Relaxed structures: In3PAs2

Biaxial strain was applied to In3PAs2 in the (0001) plane. Positive strain is tensile. Indices refer to the conventional cell of the ordered crystal (P3m1). On the cubic axes of the simpler crystal in which P and As aren't told apart, (0001) is of the type {111}. The atoms and the rest of the lattice relaxed, so that the only stress is the imposed one.

In3PAs2 (P3m1), -1.5% biaxial strain in the (0001) plane, relaxed in PBE (GPAW):
{"group": "P3m1", "cell": {"a": 4.246, "c": 10.659}, "sites": [["As", "1a", 0, 0, 0.0049], ["As", "1c", "2/3", "1/3", 0.6655], ["In", "1a", 0, 0, 0.2551], ["In", "1b", "1/3", "2/3", 0.5755], ["In", "1c", "2/3", "1/3", 0.9152], ["P", "1b", "1/3", "2/3", 0.3338]]}

In3PAs2 (P3m1), +1.5% biaxial strain in the (0001) plane, relaxed in PBE (GPAW):
{"group": "P3m1", "cell": {"a": 4.376, "c": 10.472}, "sites": [["As", "1a", 0, 0, 0.0019], ["As", "1c", "2/3", "1/3", 0.6628], ["In", "1a", 0, 0, 0.2573], ["In", "1b", "1/3", "2/3", 0.5784], ["In", "1c", "2/3", "1/3", 0.9179], ["P", "1b", "1/3", "2/3", 0.3316]]}

In3PAs2 (P3m1), +3% biaxial strain in the (0001) plane, relaxed in PBE (GPAW):
{"group": "P3m1", "cell": {"a": 4.44, "c": 10.391}, "sites": [["As", "1a", 0, 0, 0.0007], ["As", "1c", "2/3", "1/3", 0.6617], ["In", "1a", 0, 0, 0.2583], ["In", "1b", "1/3", "2/3", 0.5796], ["In", "1c", "2/3", "1/3", 0.919], ["P", "1b", "1/3", "2/3", 0.3307]]}

In3PAs2 (P3m1), +3% biaxial strain in the (0001) plane, other dimensions held, relaxed in PBE (GPAW):
{"group": "P3m1", "cell": {"a": 4.44, "c": 10.568}, "sites": [["As", "1a", 0, 0, 0.0016], ["As", "1c", "2/3", "1/3", 0.6626], ["In", "1a", 0, 0, 0.2573], ["In", "1b", "1/3", "2/3", 0.5787], ["In", "1c", "2/3", "1/3", 0.918], ["P", "1b", "1/3", "2/3", 0.3318]]}
